Relaxed structures: Ga2S2Te

One point defect at a time was put into Ga2S2Te: S vacancy; Cu interstitial. The perfect cell has 30 atoms. Its lattice was held, and the atoms relaxed.

A neutral Cu interstitial in Ga2S2Te (I41md), 30-atom cell, relaxed in PBEsol (GPAW):
31
Lattice="0 7.0811 0 7.0811 0 0 -3.5405 -3.5405 -15.2438" pbc="T T T"
S -1.791 3.537 -13.822
S 1.791 3.537 -13.822
Ga 3.541 -1.984 -13.606
Ga 3.541 1.966 -13.611
Te 0 -0.006 -12.722
S 3.541 -1.742 -11.308
S 3.541 1.719 -11.303
Ga -1.958 -0.012 -11.063
Ga 1.958 -0.012 -11.063
Te 0 3.523 -10.184
S -1.737 -0.022 -8.763
S 1.737 -0.022 -8.763
Ga 0 -1.599 -8.531
Ga 0 1.557 -8.531
Te 3.541 3.571 -7.66
S 0 1.758 -6.218
S 0 5.228 -6.227
Ga 1.576 3.488 -6.01
Ga 5.505 3.488 -6.01
Te 3.541 0.105 -5.139
S 1.788 3.526 -3.68
S 5.293 3.526 -3.68
Ga 3.541 5.2 -3.46
Ga 3.541 1.968 -3.422
Cu 0 2.639 -2.6
Te 0 0.089 -2.526
S 3.541 1.757 -1.117
S 3.541 5.327 -1.122
Ga 2 -0.007 -0.864
Ga 5.081 -0.007 -0.864
Te 0 3.507 -0.059
